AlInGa4N6 (Cmm2)

This crystal was modelled from AlB2N3 (Fmm2; itself made from BN by substitution) by replacing B by Ga, then replacing 50% of the Al by In in an ordered pattern.

Method
Structure relaxed by rVV10 in our DFT code. Also run on that structure: the hybrid HSE06@PBE (GPAW) and r2SCAN (VASP).

Computing times, on virtual CPUs of a shared Intel Xeon (Granite Rapids) server
Method | k-points | One run
rVV10 (our DFT code) | 5×5×5 | 60 s on 1 CPU
r2SCAN (VASP) | 5×5×5 | not given
HSE06@PBE (GPAW) | 3×3×3 | not given
One run is the wall time to compute the 12-atom cell from scratch, at fixed geometry with those k-points, plus any analysis of its bands, orbitals and charges, which differs between methods.

The cell's proportions changed by 132% as it relaxed. A machine-learned potential finds that this structure, once disturbed, distorts and gains at least 332 meV per atom. Relaxed with rVV10 (Quantum ESPRESSO) in place of rVV10 (our DFT code), this cell has proportions that differ by 4%, so its geometry is uncertain. The geometry comes from the rVV10 functional, which tends to make lattice constants too large, by up to about 3%.

Structure
The crystal is orthorhombic (Cmm2). Its primitive cell in POSCAR format:
AlInGa4N6
1.0
0 0 -5.2411
-1.9002 -7.0086 0
-1.9002 7.0086 0
Ga N In Al
4 6 1 1
Direct
0.4871 0.155 0.845
0.9754 0.6723 0.3277
0.4871 0.845 0.155
0.9754 0.3277 0.6723
0.3476 0.6497 0.3503
0.8582 0.1761 0.8239
0.3476 0.3503 0.6497
0.8582 0.8239 0.1761
0.3988 0 0
0.8203 0.5 0.5
0.9814 0 0
0.4628 0.5 0.5

Properties
Band gap (eV): rVV10 gives 0.66, HSE06@PBE gives 1.66, r2SCAN gives 1.11
Formation energy (eV/atom): rVV10 gives −0.161
Volume per atom (Å³): rVV10 gives 11.63
Harmonic-mean electron mass (m_e): rVV10 gives 0.121, r2SCAN gives 0.150

In rVV10 the valence edge is mainly N p; the conduction edge is mainly N s and Ga s.

Stability
At 0 K, rVV10 finds it unstable, with imaginary vibration at the zone centre (down to 227i cm⁻¹).